Relaxed structures: Ti2PtPdGa2

Hydrostatic pressure was applied to Ti2PtPdGa2. The atoms and the lattice relaxed at each pressure.

Ti2PtPdGa2 (P-6m2), relaxed in PBEsol (our DFT code):
{"group": "P-6m2", "cell": {"a": 4.37, "c": 5.392}, "sites": [["Ga", "1b", 0, 0, 0.5], ["Ga", "1c", "1/3", "2/3", 0], ["Pd", "1a", 0, 0, 0], ["Pt", "1d", "1/3", "2/3", 0.5], ["Ti", "2i", "2/3", "1/3", 0.251]]}

Ti2PtPdGa2 (P-6m2), relaxed in WC (GPAW):
{"group": "P-6m2", "cell": {"a": 4.384, "c": 5.403}, "sites": [["Ga", "1b", 0, 0, 0.5], ["Ga", "1c", "1/3", "2/3", 0], ["Pd", "1a", 0, 0, 0], ["Pt", "1d", "1/3", "2/3", 0.5], ["Ti", "2i", "2/3", "1/3", 0.2509]]}

Ti2PtPdGa2 (P-6m2), relaxed in r2SCAN-L (VASP):
{"group": "P-6m2", "cell": {"a": 4.405, "c": 5.469}, "sites": [["Ga", "1b", 0, 0, 0.5], ["Ga", "1c", "1/3", "2/3", 0], ["Pd", "1a", 0, 0, 0], ["Pt", "1d", "1/3", "2/3", 0.5], ["Ti", "2i", "2/3", "1/3", 0.2508]]}

Ti2PtPdGa2 (P-6m2), relaxed in HSE06 (our DFT code):
{"group": "P-6m2", "cell": {"a": 4.407, "c": 5.388}, "sites": [["Ga", "1b", 0, 0, 0.5], ["Ga", "1c", "1/3", "2/3", 0], ["Pd", "1a", 0, 0, 0], ["Pt", "1d", "1/3", "2/3", 0.5], ["Ti", "2i", "2/3", "1/3", 0.2516]]}

Ti2PtPdGa2 (P-6m2), at 4 GPa, relaxed in PBEsol (our DFT code):
{"group": "P-6m2", "cell": {"a": 4.346, "c": 5.324}, "sites": [["Ga", "1b", 0, 0, 0.5], ["Ga", "1c", "1/3", "2/3", 0], ["Pd", "1a", 0, 0, 0], ["Pt", "1d", "1/3", "2/3", 0.5], ["Ti", "2i", "2/3", "1/3", 0.2508]]}

Ti2PtPdGa2 (P-6m2), at 4 GPa, relaxed in WC (GPAW):
{"group": "P-6m2", "cell": {"a": 4.361, "c": 5.335}, "sites": [["Ga", "1b", 0, 0, 0.5], ["Ga", "1c", "1/3", "2/3", 0], ["Pd", "1a", 0, 0, 0], ["Pt", "1d", "1/3", "2/3", 0.5], ["Ti", "2i", "2/3", "1/3", 0.2507]]}

Ti2PtPdGa2 (P-6m2), at 4 GPa, relaxed in r2SCAN (our DFT code):
{"group": "P-6m2", "cell": {"a": 4.358, "c": 5.4}, "sites": [["Ga", "1b", 0, 0, 0.5], ["Ga", "1c", "1/3", "2/3", 0], ["Pd", "1a", 0, 0, 0], ["Pt", "1d", "1/3", "2/3", 0.5], ["Ti", "2i", "2/3", "1/3", 0.2508]]}

Ti2PtPdGa2 (P-6m2), at 4 GPa, relaxed in r2SCAN-L (VASP):
{"group": "P-6m2", "cell": {"a": 4.378, "c": 5.406}, "sites": [["Ga", "1b", 0, 0, 0.5], ["Ga", "1c", "1/3", "2/3", 0], ["Pd", "1a", 0, 0, 0], ["Pt", "1d", "1/3", "2/3", 0.5], ["Ti", "2i", "2/3", "1/3", 0.2506]]}

Ti2PtPdGa2 (P-6m2), at 4 GPa, relaxed in HSE06 (our DFT code):
{"group": "P-6m2", "cell": {"a": 4.382, "c": 5.321}, "sites": [["Ga", "1b", 0, 0, 0.5], ["Ga", "1c", "1/3", "2/3", 0], ["Pd", "1a", 0, 0, 0], ["Pt", "1d", "1/3", "2/3", 0.5], ["Ti", "2i", "2/3", "1/3", 0.2513]]}

Ti2PtPdGa2 (P-6m2), at 8 GPa, relaxed in PBEsol (our DFT code):
{"group": "P-6m2", "cell": {"a": 4.325, "c": 5.264}, "sites": [["Ga", "1b", 0, 0, 0.5], ["Ga", "1c", "1/3", "2/3", 0], ["Pd", "1a", 0, 0, 0], ["Pt", "1d", "1/3", "2/3", 0.5], ["Ti", "2i", "2/3", "1/3", 0.2506]]}

Ti2PtPdGa2 (P-6m2), at 8 GPa, relaxed in WC (GPAW):
{"group": "P-6m2", "cell": {"a": 4.339, "c": 5.275}, "sites": [["Ga", "1b", 0, 0, 0.5], ["Ga", "1c", "1/3", "2/3", 0], ["Pd", "1a", 0, 0, 0], ["Pt", "1d", "1/3", "2/3", 0.5], ["Ti", "2i", "2/3", "1/3", 0.2505]]}

Ti2PtPdGa2 (P-6m2), at 8 GPa, relaxed in r2SCAN (our DFT code):
{"group": "P-6m2", "cell": {"a": 4.336, "c": 5.339}, "sites": [["Ga", "1b", 0, 0, 0.5], ["Ga", "1c", "1/3", "2/3", 0], ["Pd", "1a", 0, 0, 0], ["Pt", "1d", "1/3", "2/3", 0.5], ["Ti", "2i", "2/3", "1/3", 0.2507]]}

Ti2PtPdGa2 (P-6m2), at 8 GPa, relaxed in r2SCAN-L (VASP):
{"group": "P-6m2", "cell": {"a": 4.353, "c": 5.347}, "sites": [["Ga", "1b", 0, 0, 0.5], ["Ga", "1c", "1/3", "2/3", 0], ["Pd", "1a", 0, 0, 0], ["Pt", "1d", "1/3", "2/3", 0.5], ["Ti", "2i", "2/3", "1/3", 0.2505]]}

Ti2PtPdGa2 (P-6m2), at 8 GPa, relaxed in HSE06 (our DFT code):
{"group": "P-6m2", "cell": {"a": 4.358, "c": 5.266}, "sites": [["Ga", "1b", 0, 0, 0.5], ["Ga", "1c", "1/3", "2/3", 0], ["Pd", "1a", 0, 0, 0], ["Pt", "1d", "1/3", "2/3", 0.5], ["Ti", "2i", "2/3", "1/3", 0.2511]]}

Ti2PtPdGa2 (P-6m2), at 12 GPa, relaxed in PBEsol (our DFT code):
{"group": "P-6m2", "cell": {"a": 4.305, "c": 5.21}, "sites": [["Ga", "1b", 0, 0, 0.5], ["Ga", "1c", "1/3", "2/3", 0], ["Pd", "1a", 0, 0, 0], ["Pt", "1d", "1/3", "2/3", 0.5], ["Ti", "2i", "2/3", "1/3", 0.2505]]}

Ti2PtPdGa2 (P-6m2), at 12 GPa, relaxed in WC (GPAW):
{"group": "P-6m2", "cell": {"a": 4.319, "c": 5.222}, "sites": [["Ga", "1b", 0, 0, 0.5], ["Ga", "1c", "1/3", "2/3", 0], ["Pd", "1a", 0, 0, 0], ["Pt", "1d", "1/3", "2/3", 0.5], ["Ti", "2i", "2/3", "1/3", 0.2504]]}

Ti2PtPdGa2 (P-6m2), at 12 GPa, relaxed in r2SCAN (our DFT code):
{"group": "P-6m2", "cell": {"a": 4.316, "c": 5.282}, "sites": [["Ga", "1b", 0, 0, 0.5], ["Ga", "1c", "1/3", "2/3", 0], ["Pd", "1a", 0, 0, 0], ["Pt", "1d", "1/3", "2/3", 0.5], ["Ti", "2i", "2/3", "1/3", 0.2505]]}

Ti2PtPdGa2 (P-6m2), at 12 GPa, relaxed in r2SCAN-L (VASP):
{"group": "P-6m2", "cell": {"a": 4.332, "c": 5.289}, "sites": [["Ga", "1b", 0, 0, 0.5], ["Ga", "1c", "1/3", "2/3", 0], ["Pd", "1a", 0, 0, 0], ["Pt", "1d", "1/3", "2/3", 0.5], ["Ti", "2i", "2/3", "1/3", 0.2504]]}

Ti2PtPdGa2 (P-6m2), at 12 GPa, relaxed in HSE06 (our DFT code):
{"group": "P-6m2", "cell": {"a": 4.335, "c": 5.223}, "sites": [["Ga", "1b", 0, 0, 0.5], ["Ga", "1c", "1/3", "2/3", 0], ["Pd", "1a", 0, 0, 0], ["Pt", "1d", "1/3", "2/3", 0.5], ["Ti", "2i", "2/3", "1/3", 0.251]]}

Ti2PtPdGa2 (P-6m2), at 16 GPa, relaxed in PBEsol (our DFT code):
{"group": "P-6m2", "cell": {"a": 4.286, "c": 5.164}, "sites": [["Ga", "1b", 0, 0, 0.5], ["Ga", "1c", "1/3", "2/3", 0], ["Pd", "1a", 0, 0, 0], ["Pt", "1d", "1/3", "2/3", 0.5], ["Ti", "2i", "2/3", "1/3", 0.2504]]}

Ti2PtPdGa2 (P-6m2), at 16 GPa, relaxed in WC (GPAW):
{"group": "P-6m2", "cell": {"a": 4.3, "c": 5.176}, "sites": [["Ga", "1b", 0, 0, 0.5], ["Ga", "1c", "1/3", "2/3", 0], ["Pd", "1a", 0, 0, 0], ["Pt", "1d", "1/3", "2/3", 0.5], ["Ti", "2i", "2/3", "1/3", 0.2503]]}

Ti2PtPdGa2 (P-6m2), at 16 GPa, relaxed in r2SCAN (our DFT code):
{"group": "P-6m2", "cell": {"a": 4.298, "c": 5.23}, "sites": [["Ga", "1b", 0, 0, 0.5], ["Ga", "1c", "1/3", "2/3", 0], ["Pd", "1a", 0, 0, 0], ["Pt", "1d", "1/3", "2/3", 0.5], ["Ti", "2i", "2/3", "1/3", 0.2504]]}

Ti2PtPdGa2 (P-6m2), at 16 GPa, relaxed in r2SCAN-L (VASP):
{"group": "P-6m2", "cell": {"a": 4.311, "c": 5.238}, "sites": [["Ga", "1b", 0, 0, 0.5], ["Ga", "1c", "1/3", "2/3", 0], ["Pd", "1a", 0, 0, 0], ["Pt", "1d", "1/3", "2/3", 0.5], ["Ti", "2i", "2/3", "1/3", 0.2503]]}

Ti2PtPdGa2 (P-6m2), at 16 GPa, relaxed in HSE06 (our DFT code):
{"group": "P-6m2", "cell": {"a": 4.313, "c": 5.182}, "sites": [["Ga", "1b", 0, 0, 0.5], ["Ga", "1c", "1/3", "2/3", 0], ["Pd", "1a", 0, 0, 0], ["Pt", "1d", "1/3", "2/3", 0.5], ["Ti", "2i", "2/3", "1/3", 0.2508]]}
